Relaxed structures: Pt4GeSi3

In Pt4GeSi3, every Pt atom was replaced by Co, Ni or Pd. Each began in the structure of Pt4GeSi3, and the atoms and the lattice relaxed within its symmetry.

Co4GeSi3 (Pm), held on the lattice of Pt4GeSi3, relaxed in PBEsol (VASP):
{"group": "Pm", "cell": {"a": 5.628, "b": 3.623, "c": 5.971, "beta": 90.17}, "sites": [["Co", "1a", 0.4898, 0, 0.7097], ["Co", "1a", 0.9973, 0, 0.7761], ["Co", "1b", 0.017, 0.5, 0.2197], ["Co", "1b", 0.4959, 0.5, 0.2964], ["Ge", "1a", 0.7041, 0, 0.0864], ["Si", "1a", 0.2023, 0, 0.4165], ["Si", "1b", 0.2954, 0.5, 0.9123], ["Si", "1b", 0.798, 0.5, 0.5828]]}
